Ti2RhPtGa2 (P-6m2)

The starting structure is a calculated one from the Open Quantum Materials Database.

r2SCAN: meta-GGA DFT (VASP), gave the structure
PET-OMat-S: machine-learned potential, relaxed for itself

Computing times, on virtual CPUs of a shared Intel Xeon server
Method | k-points | One run
r2SCAN (VASP) | 10×10×7 | not given
r2SCAN (GPAW) | 10×10×7 | 74 s on 8 CPUs
LAK (VASP) | 10×10×7 | not given
PET-OMat-S | n/a | under 1 s on 1 CPU
One run is the wall time to compute the 6-atom cell from scratch, at fixed geometry with those k-points, plus any analysis of its bands, orbitals and charges, which differs between methods.

The density of states is a broadened average over interpolated bands, and can be 20% or more from the value at the Fermi level itself.

Hexagonal, P-6m2 (No. 187), with a = 4.389 Å, c = 5.344 Å
Ti 2g (0, 0, 0.244)
Ga 1d (1/3, 2/3, 1/2), 1e (2/3, 1/3, 0)
Rh 1c (1/3, 2/3, 0)
Pt 1f (2/3, 1/3, 1/2)

Property | r2SCAN | PET-OMat-S
Formation energy (eV/atom) | −0.839 | −0.762
Bulk modulus (GPa) | n/a | 154
Density of states within 0.4 eV of E_F (states/eV per atom) | 0.60 | n/a

At 0 K, PET-OMat-S finds no imaginary vibration in a supercell of 48 atoms.